Relaxed structures: Al3B2P3As2

In Al3B2P3As2, every As atom was replaced by N or Sb. Each began in the structure of Al3B2P3As2, and the atoms and the lattice relaxed within its symmetry.

Al3B2P3N2 (R3m), unstable to distortion according to a learned potential, relaxed in PBEsol (doubtful: the result may have an error that comes from the set-up or the analysis):
{"group": "R3m", "cell": {"a": 3.277, "c": 42.423}, "sites": [["Al", "3a", 0, 0, 0.016], ["Al", "3a", 0, 0, 0.183], ["Al", "3a", 0, 0, 0.5992], ["B", "3a", 0, 0, 0.3998], ["B", "3a", 0, 0, 0.7953], ["N", "3a", 0, 0, 0.1389], ["N", "3a", 0, 0, 0.3624], ["P", "3a", 0, 0, 0.5448], ["P", "3a", 0, 0, 0.7498], ["P", "3a", 0, 0, 0.9607]]}

Al3B2P3Sb2 (R3m), relaxed in r2SCAN (doubtful: the result may have an error that comes from the set-up or the analysis):
{"group": "R3m", "cell": {"a": 3.797, "c": 47.648}, "sites": [["Al", "3a", 0, 0, 0.0007], ["Al", "3a", 0, 0, 0.4007], ["Al", "3a", 0, 0, 0.8012], ["B", "3a", 0, 0, 0.2071], ["B", "3a", 0, 0, 0.5934], ["P", "3a", 0, 0, 0.05], ["P", "3a", 0, 0, 0.2479], ["P", "3a", 0, 0, 0.4503], ["Sb", "3a", 0, 0, 0.6411], ["Sb", "3a", 0, 0, 0.8576]]}

Al3B2P3Sb2 (R3m), relaxed in PBEsol (doubtful: the result may have an error that comes from the set-up or the analysis):
{"group": "R3m", "cell": {"a": 3.76, "c": 47.756}, "sites": [["Al", "3a", 0, 0, 0.1984], ["Al", "3a", 0, 0, 0.599], ["Al", "3a", 0, 0, 0.999], ["B", "3a", 0, 0, 0.4071], ["B", "3a", 0, 0, 0.7928], ["P", "3a", 0, 0, 0.5496], ["P", "3a", 0, 0, 0.7522], ["P", "3a", 0, 0, 0.9501], ["Sb", "3a", 0, 0, 0.1422], ["Sb", "3a", 0, 0, 0.3596]]}

Al3B2P3Sb2 (R3m), held on the lattice of Al3B2P3As2, relaxed in r2SCAN (doubtful: the result may have an error that comes from the set-up or the analysis):
{"group": "R3m", "cell": {"a": 3.671, "c": 45.811}, "sites": [["Al", "3a", 0, 0, 0.0013], ["Al", "3a", 0, 0, 0.4011], ["Al", "3a", 0, 0, 0.8015], ["B", "3a", 0, 0, 0.2065], ["B", "3a", 0, 0, 0.5926], ["P", "3a", 0, 0, 0.0504], ["P", "3a", 0, 0, 0.2479], ["P", "3a", 0, 0, 0.4507], ["Sb", "3a", 0, 0, 0.6406], ["Sb", "3a", 0, 0, 0.8573]]}

Al3B2P3Sb2 (R3m), held on the lattice of Al3B2P3As2, relaxed in PBEsol (doubtful: the result may have an error that comes from the set-up or the analysis):
{"group": "R3m", "cell": {"a": 3.65, "c": 45.844}, "sites": [["Al", "3a", 0, 0, 0.0016], ["Al", "3a", 0, 0, 0.4015], ["Al", "3a", 0, 0, 0.8019], ["B", "3a", 0, 0, 0.2066], ["B", "3a", 0, 0, 0.5919], ["P", "3a", 0, 0, 0.0505], ["P", "3a", 0, 0, 0.2478], ["P", "3a", 0, 0, 0.4509], ["Sb", "3a", 0, 0, 0.6398], ["Sb", "3a", 0, 0, 0.8576]]}
